Relaxed structures: PdCu4Sb

In PdCu4Sb, every Sb atom was replaced by As, Sn or Bi. Each began in the structure of PdCu4Sb, and the atoms and the lattice relaxed within its symmetry.

PdCu4Sb (F-43m), relaxed in WC (GPAW):
{"group": "F-43m", "cell": {"a": 6.905}, "sites": [["Cu", "16e", 0.1255, 0.1255, 0.6255], ["Pd", "4a", 0, 0, 0], ["Sb", "4c", 0.25, 0.25, 0.25]]}

PdCu4Sb (F-43m), relaxed in SCAN (VASP):
{"group": "F-43m", "cell": {"a": 6.886}, "sites": [["Cu", "16e", 0.1257, 0.1257, 0.3743], ["Pd", "4a", 0, 0, 0], ["Sb", "4d", 0.25, 0.25, 0.75]]}

PdCu4Sb (F-43m), relaxed in r2SCAN-L (VASP):
{"group": "F-43m", "cell": {"a": 6.978}, "sites": [["Cu", "16e", 0.1256, 0.1256, 0.6256], ["Pd", "4a", 0, 0, 0], ["Sb", "4c", 0.25, 0.25, 0.25]]}

PdCu4As (F-43m), unstable to distortion according to a learned potential, relaxed in PBEsol (our DFT code):
{"group": "F-43m", "cell": {"a": 6.775}, "sites": [["As", "4c", 0.25, 0.25, 0.25], ["Cu", "16e", 0.1253, 0.1253, 0.6253], ["Pd", "4a", 0, 0, 0]]}

PdCu4As (F-43m), unstable to distortion according to a learned potential, relaxed in WC (GPAW):
{"group": "F-43m", "cell": {"a": 6.804}, "sites": [["As", "4d", 0.25, 0.25, 0.75], ["Cu", "16e", 0.1253, 0.1253, 0.3747], ["Pd", "4a", 0, 0, 0]]}

PdCu4As (F-43m), unstable to distortion according to a learned potential, relaxed in SCAN (VASP):
{"group": "F-43m", "cell": {"a": 6.77}, "sites": [["As", "4d", 0.25, 0.25, 0.75], ["Cu", "16e", 0.1252, 0.1252, 0.3748], ["Pd", "4a", 0, 0, 0]]}

PdCu4As (F-43m), unstable to distortion according to a learned potential, relaxed in r2SCAN-L (VASP):
{"group": "F-43m", "cell": {"a": 6.878}, "sites": [["As", "4d", 0.25, 0.25, 0.75], ["Cu", "16e", 0.1253, 0.1253, 0.3747], ["Pd", "4a", 0, 0, 0]]}

PdCu4As (F-43m), unstable to distortion according to a learned potential, relaxed in HSE06 (our DFT code):
{"group": "F-43m", "cell": {"a": 6.863}, "sites": [["As", "4d", 0.25, 0.25, 0.75], ["Cu", "16e", 0.1253, 0.1253, 0.3747], ["Pd", "4a", 0, 0, 0]]}

PdCu4Sn (F-43m), relaxed in WC (GPAW):
{"group": "F-43m", "cell": {"a": 6.883}, "sites": [["Cu", "16e", 0.1254, 0.1254, 0.6254], ["Pd", "4a", 0, 0, 0], ["Sn", "4c", 0.25, 0.25, 0.25]]}

PdCu4Sn (F-43m), relaxed in SCAN (VASP):
{"group": "F-43m", "cell": {"a": 6.856}, "sites": [["Cu", "16e", 0.1255, 0.1255, 0.6255], ["Pd", "4a", 0, 0, 0], ["Sn", "4c", 0.25, 0.25, 0.25]]}

PdCu4Sn (F-43m), relaxed in r2SCAN-L (VASP):
{"group": "F-43m", "cell": {"a": 6.953}, "sites": [["Cu", "16e", 0.1254, 0.1254, 0.3746], ["Pd", "4a", 0, 0, 0], ["Sn", "4d", 0.25, 0.25, 0.75]]}

PdCu4Sn (F-43m), relaxed in HSE06 (our DFT code):
{"group": "F-43m", "cell": {"a": 6.953}, "sites": [["Cu", "16e", 0.1254, 0.1254, 0.6254], ["Pd", "4a", 0, 0, 0], ["Sn", "4c", 0.25, 0.25, 0.25]]}

PdCu4Bi (F-43m), relaxed in PBEsol (our DFT code):
{"group": "F-43m", "cell": {"a": 6.984}, "sites": [["Bi", "4d", 0.25, 0.25, 0.75], ["Cu", "16e", 0.126, 0.126, 0.374], ["Pd", "4a", 0, 0, 0]]}

PdCu4Bi (F-43m), relaxed in WC (GPAW):
{"group": "F-43m", "cell": {"a": 7.007}, "sites": [["Bi", "4d", 0.25, 0.25, 0.75], ["Cu", "16e", 0.126, 0.126, 0.374], ["Pd", "4a", 0, 0, 0]]}

PdCu4Bi (F-43m), relaxed in SCAN (VASP):
{"group": "F-43m", "cell": {"a": 7.003}, "sites": [["Bi", "4c", 0.25, 0.25, 0.25], ["Cu", "16e", 0.1257, 0.1257, 0.6257], ["Pd", "4a", 0, 0, 0]]}

PdCu4Bi (F-43m), relaxed in r2SCAN-L (VASP):
{"group": "F-43m", "cell": {"a": 7.084}, "sites": [["Bi", "4c", 0.25, 0.25, 0.25], ["Cu", "16e", 0.1261, 0.1261, 0.6261], ["Pd", "4a", 0, 0, 0]]}

PdCu4Bi (F-43m), relaxed in HSE06 (our DFT code):
{"group": "F-43m", "cell": {"a": 7.077}, "sites": [["Bi", "4c", 0.25, 0.25, 0.25], ["Cu", "16e", 0.1259, 0.1259, 0.6259], ["Pd", "4a", 0, 0, 0]]}

PdCu4Bi (F-43m), held on the lattice of PdCu4Sb, relaxed in r2SCAN (our DFT code):
{"group": "F-43m", "cell": {"a": 6.916}, "sites": [["Bi", "4c", 0.25, 0.25, 0.25], ["Cu", "16e", 0.1259, 0.1259, 0.6259], ["Pd", "4a", 0, 0, 0]]}

PdCu4Bi (F-43m), held on the lattice of PdCu4Sb, relaxed in PBEsol (our DFT code):
{"group": "F-43m", "cell": {"a": 6.88}, "sites": [["Bi", "4d", 0.25, 0.25, 0.75], ["Cu", "16e", 0.1259, 0.1259, 0.3741], ["Pd", "4a", 0, 0, 0]]}

PdCu4Bi (F-43m), held on the lattice of PdCu4Sb, relaxed in WC (GPAW):
{"group": "F-43m", "cell": {"a": 6.905}, "sites": [["Bi", "4c", 0.25, 0.25, 0.25], ["Cu", "16e", 0.1259, 0.1259, 0.6259], ["Pd", "4a", 0, 0, 0]]}

PdCu4Bi (F-43m), held on the lattice of PdCu4Sb, relaxed in SCAN (VASP):
{"group": "F-43m", "cell": {"a": 6.886}, "sites": [["Bi", "4c", 0.25, 0.25, 0.25], ["Cu", "16e", 0.1261, 0.1261, 0.6261], ["Pd", "4a", 0, 0, 0]]}

PdCu4Bi (F-43m), held on the lattice of PdCu4Sb, relaxed in r2SCAN-L (VASP):
{"group": "F-43m", "cell": {"a": 6.979}, "sites": [["Bi", "4c", 0.25, 0.25, 0.25], ["Cu", "16e", 0.1259, 0.1259, 0.6259], ["Pd", "4a", 0, 0, 0]]}

PdCu4Bi (F-43m), held on the lattice of PdCu4Sb, relaxed in HSE06 (our DFT code):
{"group": "F-43m", "cell": {"a": 6.969}, "sites": [["Bi", "4d", 0.25, 0.25, 0.75], ["Cu", "16e", 0.1258, 0.1258, 0.3742], ["Pd", "4a", 0, 0, 0]]}
